Relaxed structures: CrPt6Ga

In CrPt6Ga, one Ga atom in 4 was replaced by Mn, Zn or Sn. All runs used one cell of 32 atoms, in which the atoms and the lattice relaxed.

CrPt6Ga (P4/mmm), spin-polarized, relaxed in r2SCAN:
{"group": "P4/mmm", "cell": {"a": 3.909, "c": 7.794}, "sites": [["Cr", "1a", 0, 0, 0], ["Ga", "1b", 0, 0, 0.5], ["Pt", "1c", 0.5, 0.5, 0], ["Pt", "1d", 0.5, 0.5, 0.5], ["Pt", "4i", 0, 0.5, 0.2494]]}

Mn substituting for Ga in CrPt6Ga (P4/mmm), 1 in 4, spin-polarized, relaxed in r2SCAN:
{"group": "I4/mmm", "cell": {"a": 7.811, "c": 15.607}, "sites": [["Cr", "4d", 0, 0.5, 0.25], ["Cr", "4e", 0, 0, 0.2488], ["Ga", "2b", 0, 0, 0.5], ["Ga", "4c", 0, 0.5, 0], ["Mn", "2a", 0, 0, 0], ["Pt", "8f", 0.25, 0.25, 0.25], ["Pt", "8h", 0.2492, 0.2492, 0.5], ["Pt", "16n", 0, 0.2499, 0.3741], ["Pt", "16n", 0, 0.2503, 0.1253]]}

Mn substituting for Ga in CrPt6Ga (P4/mmm), 1 in 4, spin-polarized, relaxed in PBEsol:
{"group": "I4/mmm", "cell": {"a": 7.745, "c": 15.507}, "sites": [["Cr", "4d", 0, 0.5, 0.25], ["Cr", "4e", 0, 0, 0.2491], ["Ga", "2b", 0, 0, 0.5], ["Ga", "4c", 0, 0.5, 0], ["Mn", "2a", 0, 0, 0], ["Pt", "8f", 0.25, 0.25, 0.25], ["Pt", "8h", 0.2498, 0.2498, 0.5], ["Pt", "16n", 0, 0.2492, 0.1265], ["Pt", "16n", 0, 0.2502, 0.3725]]}

Zn substituting for Ga in CrPt6Ga (P4/mmm), 1 in 4, spin-polarized, relaxed in r2SCAN:
{"group": "I4/mmm", "cell": {"a": 7.811, "c": 15.578}, "sites": [["Cr", "4d", 0, 0.5, 0.25], ["Cr", "4e", 0, 0, 0.2493], ["Ga", "2b", 0, 0, 0.5], ["Ga", "4c", 0, 0.5, 0], ["Pt", "8f", 0.25, 0.25, 0.25], ["Pt", "8h", 0.2498, 0.2498, 0.5], ["Pt", "16n", 0, 0.25, 0.3744], ["Pt", "16n", 0, 0.25, 0.1254], ["Zn", "2a", 0, 0, 0]]}

Zn substituting for Ga in CrPt6Ga (P4/mmm), 1 in 4, spin-polarized, relaxed in PBEsol:
{"group": "I4/mmm", "cell": {"a": 7.746, "c": 15.499}, "sites": [["Cr", "4d", 0, 0.5, 0.25], ["Cr", "4e", 0, 0, 0.2492], ["Ga", "2b", 0, 0, 0.5], ["Ga", "4c", 0, 0.5, 0], ["Pt", "8f", 0.25, 0.25, 0.25], ["Pt", "8h", 0.2496, 0.2496, 0.5], ["Pt", "16n", 0, 0.25, 0.1271], ["Pt", "16n", 0, 0.25, 0.3726], ["Zn", "2a", 0, 0, 0]]}

Sn substituting for Ga in CrPt6Ga (P4/mmm), 1 in 4, spin-polarized, relaxed in r2SCAN:
{"group": "I4/mmm", "cell": {"a": 7.837, "c": 15.69}, "sites": [["Cr", "4d", 0, 0.5, 0.25], ["Cr", "4e", 0, 0, 0.2491], ["Ga", "2b", 0, 0, 0.5], ["Ga", "4c", 0, 0.5, 0], ["Pt", "8f", 0.25, 0.25, 0.25], ["Pt", "8h", 0.2447, 0.2447, 0.5], ["Pt", "16n", 0, 0.2489, 0.3733], ["Pt", "16n", 0, 0.2536, 0.1262], ["Sn", "2a", 0, 0, 0]]}

Sn substituting for Ga in CrPt6Ga (P4/mmm), 1 in 4, spin-polarized, relaxed in PBEsol:
{"group": "I4/mmm", "cell": {"a": 7.779, "c": 15.595}, "sites": [["Cr", "4d", 0, 0.5, 0.25], ["Cr", "4e", 0, 0, 0.2496], ["Ga", "2b", 0, 0, 0.5], ["Ga", "4c", 0, 0.5, 0], ["Pt", "8f", 0.25, 0.25, 0.25], ["Pt", "8h", 0.2445, 0.2445, 0.5], ["Pt", "16n", 0, 0.2492, 0.3716], ["Pt", "16n", 0, 0.2531, 0.128], ["Sn", "2a", 0, 0, 0]]}
